Relaxed structures: RbScTi2O6

Hydrostatic pressure was applied to RbScTi2O6. The atoms and the lattice relaxed at each pressure.

RbScTi2O6 (I-42m), unstable to distortion according to a learned potential, relaxed in r2SCAN (VASP):
{"group": "I-42m", "cell": {"a": 5.38, "c": 7.853}, "sites": [["O", "4c", 0, 0.5, 0], ["O", "8i", 0.1837, 0.1837, 0.2094], ["Rb", "2b", 0, 0, 0.5], ["Sc", "2a", 0, 0, 0], ["Ti", "4d", 0, 0.5, 0.25]]}

RbScTi2O6 (I-42m), at 2.5 GPa, relaxed in r2SCAN (VASP):
{"group": "I-42m", "cell": {"a": 5.351, "c": 7.837}, "sites": [["O", "4c", 0, 0.5, 0], ["O", "8i", 0.1834, 0.1834, 0.2096], ["Rb", "2b", 0, 0, 0.5], ["Sc", "2a", 0, 0, 0], ["Ti", "4d", 0, 0.5, 0.25]]}

RbScTi2O6 (I-42m), at 2.5 GPa, relaxed in PBEsol (VASP):
{"group": "I-42m", "cell": {"a": 5.317, "c": 7.815}, "sites": [["O", "4c", 0, 0.5, 0], ["O", "8i", 0.1826, 0.1826, 0.209], ["Rb", "2b", 0, 0, 0.5], ["Sc", "2a", 0, 0, 0], ["Ti", "4d", 0, 0.5, 0.25]]}

RbScTi2O6 (I-42m), at 5 GPa, relaxed in r2SCAN (VASP):
{"group": "I-42m", "cell": {"a": 5.324, "c": 7.82}, "sites": [["O", "4c", 0, 0.5, 0], ["O", "8i", 0.1832, 0.1832, 0.2098], ["Rb", "2b", 0, 0, 0.5], ["Sc", "2a", 0, 0, 0], ["Ti", "4d", 0, 0.5, 0.25]]}

RbScTi2O6 (I-42m), at 5 GPa, relaxed in PBEsol (VASP):
{"group": "I-42m", "cell": {"a": 5.291, "c": 7.798}, "sites": [["O", "4c", 0, 0.5, 0], ["O", "8i", 0.1823, 0.1823, 0.2091], ["Rb", "2b", 0, 0, 0.5], ["Sc", "2a", 0, 0, 0], ["Ti", "4d", 0, 0.5, 0.25]]}

RbScTi2O6 (I-42m), at 10 GPa, relaxed in r2SCAN (VASP):
{"group": "I-42m", "cell": {"a": 5.276, "c": 7.787}, "sites": [["O", "4c", 0, 0.5, 0], ["O", "8i", 0.1826, 0.1826, 0.2101], ["Rb", "2b", 0, 0, 0.5], ["Sc", "2a", 0, 0, 0], ["Ti", "4d", 0, 0.5, 0.25]]}

RbScTi2O6 (I-42m), at 10 GPa, relaxed in PBEsol (VASP):
{"group": "I-42m", "cell": {"a": 5.242, "c": 7.765}, "sites": [["O", "4c", 0, 0.5, 0], ["O", "8i", 0.1817, 0.1817, 0.2095], ["Rb", "2b", 0, 0, 0.5], ["Sc", "2a", 0, 0, 0], ["Ti", "4d", 0, 0.5, 0.25]]}
